Computed properties of H2PbCo2As2O10 (C2/m)

This crystal was built from H2PbFe2As2O10 (C2/m) by replacing Fe by Co.

The geometry is from PBE (VASP, 520 eV cutoff) under symmetry constraints. Single-point runs followed with LAK (VASP). Values from the machine-learned potential PET-OMat-S follow a separate relaxation.

Computing times, on virtual CPUs of a shared server
Method | k-points | One run
PBE (VASP) | 6×6×5 | 3.2 min on 4 CPUs
LAK (VASP) | 6×6×5 | 5.6 min on 8 CPUs
PET-OMat-S | n/a | under 1 s on 1 CPU
One run is the wall time to compute the 17-atom cell from scratch, at fixed geometry with those k-points, plus any analysis of its bands, orbitals and charges, which differs between methods.

The properties listed below are for a state with no moment on Co. Spin-orbit coupling is left out of the properties listed below, though the crystal holds Pb.

data_H2PbCo2As2O10
_symmetry_space_group_name_H-M 'C2/m'
_symmetry_Int_Tables_number 12
_cell_length_a 9.074
_cell_length_b 5.991
_cell_length_c 7.676
_cell_angle_alpha 90
_cell_angle_beta 113.4
_cell_angle_gamma 90
loop_
_atom_site_label
_atom_site_fract_x
_atom_site_fract_y
_atom_site_fract_z
H1 0.2351 0 0.7397
O1 0.3182 0 0.386
O2 0.1774 0 0.6001
O3 0.0484 0.2607 0.2834
O4 0.2941 0 0.0134
Co1 0.25 0.25 0.5
As1 0.4315 0 0.2396
Pb1 0 0 0

At 0 K, PET-OMat-S finds no imaginary vibration in a supercell of 68 atoms.

Property | Method and value
Band gap (eV) | PBE gives 0.38, LAK gives 1.59
Formation energy (eV/atom) | PBE gives −1.110
Volume per atom (Å³) | PBE gives 11.26, PET-OMat-S gives 11.35
Bulk modulus (GPa) | PET-OMat-S gives 75
Harmonic-mean electron mass (m_e) | PBE gives 1.147

In PBE the gap is indirect; the valence edge is mainly Co d; the conduction edge is mainly Co d. Local-orbital LDA in the program SIESTA disagrees on the volume per atom, giving 10.36 Å³.